Relaxed structures: Li2ZrO3

Films of Li2ZrO3 with (010) faces were cut to different thicknesses. Each has the bulk's composition, and bare surfaces. Indices refer to the conventional cell of the ordered crystal (Cmmm). The in-plane lattice was held at the bulk's, and all atoms relaxed.

The (010) surface of Li2ZrO3 (Cmmm), 4.7 Å film, relaxed in HSE06 (VASP):
6
Lattice="3.2203 0 0 0 4.1914 0 0 0 15.9516" pbc="T T F"
O 0 0 6.636
Li 0 2.096 6.61
Zr 1.61 0 7.976
O 1.61 2.096 7.976
O 0 0 9.316
Li 0 2.096 9.341

The (010) surface of Li2ZrO3 (Cmmm), 4.7 Å film, relaxed in PBEsol (VASP):
6
Lattice="3.2111 0 0 0 4.1993 0 0 0 15.9516" pbc="T T F"
O 0 0 6.628
Li 0 2.1 6.612
Zr 1.606 0 7.976
O 1.606 2.1 7.976
O 0 0 9.324
Li 0 2.1 9.34

The (010) surface of Li2ZrO3 (Cmmm), 4.7 Å film, relaxed in r2SCAN (VASP):
6
Lattice="3.2251 0 0 0 4.2073 0 0 0 15.9516" pbc="T T F"
O 0 0 6.627
Li 0 2.104 6.607
Zr 1.613 0 7.976
O 1.613 2.104 7.976
O 0 0 9.325
Li 0 2.104 9.345

The (010) surface of Li2ZrO3 (Cmmm), 9.5 Å film, relaxed in HSE06 (VASP):
12
Lattice="3.2203 0 0 0 4.1914 0 0 0 20.6973" pbc="T T F"
O 0 0 6.616
Li 0 2.096 6.625
Zr 1.61 0 7.924
O 1.61 2.096 7.904
O 0 0 9.301
Li 0 2.096 9.494
Li 0 0 11.203
O 0 2.096 11.396
O 1.61 0 12.794
Zr 1.61 2.096 12.774
Li 0 0 14.072
O 0 2.096 14.081

The (010) surface of Li2ZrO3 (Cmmm), 9.5 Å film, relaxed in PBEsol (VASP):
12
Lattice="3.2111 0 0 0 4.1993 0 0 0 20.6973" pbc="T T F"
O 0 0 6.612
Li 0 2.1 6.626
Zr 1.606 0 7.93
O 1.606 2.1 7.912
O 0 0 9.309
Li 0 2.1 9.481
Li 0 0 11.217
O 0 2.1 11.388
O 1.606 0 12.786
Zr 1.606 2.1 12.767
Li 0 0 14.071
O 0 2.1 14.086

The (010) surface of Li2ZrO3 (Cmmm), 9.5 Å film, relaxed in r2SCAN (VASP):
12
Lattice="3.2251 0 0 0 4.2073 0 0 0 20.6973" pbc="T T F"
O 0 0 6.613
Li 0 2.104 6.624
Zr 1.613 0 7.931
O 1.613 2.104 7.913
O 0 0 9.312
Li 0 2.104 9.488
Li 0 0 11.209
O 0 2.104 11.385
O 1.613 0 12.784
Zr 1.613 2.104 12.766
Li 0 0 14.073
O 0 2.104 14.085

The (010) surface of Li2ZrO3 (Cmmm), 14.2 Å film, relaxed in HSE06 (VASP):
18
Lattice="3.2203 0 0 0 4.1914 0 0 0 25.443" pbc="T T F"
O 0 0 6.605
Li 0 2.096 6.608
Zr 1.61 0 7.914
O 1.61 2.096 7.894
O 0 0 9.29
Li 0 2.096 9.472
Li 0 0 11.211
O 0 2.096 11.377
O 1.61 0 12.722
Zr 1.61 2.096 12.722
O 0 2.096 14.066
Li 0 0 14.232
Li 0 2.096 15.971
O 0 0 16.153
Zr 1.61 0 17.529
O 1.61 2.096 17.549
O 0 0 18.838
Li 0 2.096 18.835

The (010) surface of Li2ZrO3 (Cmmm), 14.2 Å film, relaxed in PBEsol (VASP):
18
Lattice="3.2111 0 0 0 4.1993 0 0 0 25.443" pbc="T T F"
O 0 0 6.609
Li 0 2.1 6.621
Zr 1.606 0 7.929
O 1.606 2.1 7.91
O 0 0 9.306
Li 0 2.1 9.464
Li 0 0 11.23
O 0 2.1 11.373
O 1.606 0 12.722
Zr 1.606 2.1 12.722
O 0 2.1 14.07
Li 0 0 14.213
Li 0 2.1 15.979
O 0 0 16.137
Zr 1.606 0 17.514
O 1.606 2.1 17.533
O 0 0 18.834
Li 0 2.1 18.822

The (010) surface of Li2ZrO3 (Cmmm), 19.0 Å film, relaxed in HSE06 (VASP):
24
Lattice="3.2203 0 0 0 4.1914 0 0 0 30.1887" pbc="T T F"
O 0 0 6.604
Li 0 2.096 6.61
Zr 1.61 0 7.913
O 1.61 2.096 7.893
O 0 0 9.288
Li 0 2.096 9.469
Li 0 0 11.208
O 0 2.096 11.372
O 1.61 0 12.718
Zr 1.61 2.096 12.718
O 0 2.096 14.06
Li 0 0 14.208
Li 0 2.096 15.98
O 0 0 16.129
Zr 1.61 0 17.471
O 1.61 2.096 17.47
O 0 0 18.816
Li 0 2.096 18.981
Li 0 0 20.72
O 0 2.096 20.9
O 1.61 0 22.296
Zr 1.61 2.096 22.276
Li 0 0 23.579
O 0 2.096 23.585

The (010) surface of Li2ZrO3 (Cmmm), 19.0 Å film, relaxed in PBEsol (VASP):
24
Lattice="3.2111 0 0 0 4.1993 0 0 0 30.1887" pbc="T T F"
O 0 0 6.605
Li 0 2.1 6.618
Zr 1.606 0 7.925
O 1.606 2.1 7.907
O 0 0 9.302
Li 0 2.1 9.461
Li 0 0 11.224
O 0 2.1 11.371
O 1.606 0 12.721
Zr 1.606 2.1 12.72
O 0 2.1 14.068
Li 0 0 14.196
Li 0 2.1 15.992
O 0 0 16.121
Zr 1.606 0 17.468
O 1.606 2.1 17.468
O 0 0 18.818
Li 0 2.1 18.964
Li 0 0 20.728
O 0 2.1 20.886
O 1.606 0 22.282
Zr 1.606 2.1 22.264
Li 0 0 23.571
O 0 2.1 23.583

The (010) surface of Li2ZrO3 (Cmmm), 19.0 Å film, relaxed in r2SCAN (VASP):
24
Lattice="3.2251 0 0 0 4.2073 0 0 0 30.1887" pbc="T T F"
O 0 0 6.61
Li 0 2.104 6.615
Zr 1.613 0 7.929
O 1.613 2.104 7.911
O 0 0 9.309
Li 0 2.104 9.477
Li 0 0 11.219
O 0 2.104 11.372
O 1.613 0 12.723
Zr 1.613 2.104 12.724
O 0 2.104 14.072
Li 0 0 14.196
Li 0 2.104 15.992
O 0 0 16.117
Zr 1.613 0 17.465
O 1.613 2.104 17.466
O 0 0 18.816
Li 0 2.104 18.969
Li 0 0 20.711
O 0 2.104 20.88
O 1.613 0 22.277
Zr 1.613 2.104 22.26
Li 0 0 23.573
O 0 2.104 23.579
